Relaxed structures: WGeSi

The outermost plane of Ge on both faces of a (100) film of WGeSi was replaced by Ti, Sn or Pt. The film has 15 atoms in its cell. They relaxed, at the in-plane lattice that an earlier step gave it.

A (100) film of WGeSi, about 8 Å thick, relaxed in PBE (GPAW):
15
Lattice="8.0833 0 0 0 3.2865 0 0 0 19.5709" pbc="T T F"
Ge 1.412 1.643 6.395
Si 6.675 1.643 6.55
W 4.032 1.643 6.753
Si 2.663 0 8.09
Ge 5.416 0 8.154
W 8.07 0 8.159
Ge 1.359 1.643 9.785
W 4.022 1.643 9.785
Si 6.791 1.643 9.785
Ge 5.416 0 11.417
W 8.07 0 11.412
Si 2.663 0 11.481
W 4.032 1.643 12.818
Si 6.675 1.643 13.02
Ge 1.412 1.643 13.176

A (100) film of WGeSi, about 8 Å thick, with Ti for the outermost Ge, relaxed in PBE (GPAW):
15
Lattice="8.0833 0 0 0 3.2865 0 0 0 19.7874" pbc="T T F"
Ti 1.282 1.643 6.522
Si 6.704 1.643 6.599
W 4.027 1.643 6.819
Si 2.688 0 8.133
W 0.012 0 8.254
Ge 5.438 0 8.255
Ge 1.4 1.643 9.894
W 4.036 1.643 9.894
Si 6.804 1.643 9.894
W 0.012 0 11.533
Ge 5.438 0 11.532
Si 2.688 0 11.654
W 4.027 1.643 12.968
Si 6.704 1.643 13.188
Ti 1.282 1.643 13.265

A (100) film of WGeSi, about 8 Å thick, with Sn for the outermost Ge, relaxed in PBE (GPAW):
15
Lattice="8.0833 0 0 0 3.2865 0 0 0 19.7874" pbc="T T F"
Sn 1.347 1.643 6.15
Si 6.686 1.643 6.692
W 4.093 1.643 6.857
Si 2.662 0 8.18
Ge 5.423 0 8.278
W 8.057 0 8.314
Ge 1.372 1.643 9.894
W 4.012 1.643 9.894
Si 6.789 1.643 9.894
Ge 5.423 0 11.509
W 8.057 0 11.473
Si 2.662 0 11.607
W 4.093 1.643 12.931
Si 6.686 1.643 13.096
Sn 1.347 1.643 13.638

A (100) film of WGeSi, about 8 Å thick, with Pt for the outermost Ge, relaxed in PBE (GPAW):
15
Lattice="8.0833 0 0 0 3.2865 0 0 0 19.7874" pbc="T T F"
Pt 1.336 1.643 6.545
Si 6.751 1.643 6.628
W 4.023 1.643 6.833
Si 2.641 0 8.145
Ge 5.437 0 8.245
W 8.069 0 8.297
Ge 1.377 1.643 9.894
W 4.05 1.643 9.894
Si 6.768 1.643 9.894
Ge 5.437 0 11.543
W 8.069 0 11.491
Si 2.641 0 11.643
W 4.023 1.643 12.954
Pt 1.336 1.643 13.242
Si 6.751 1.643 13.16
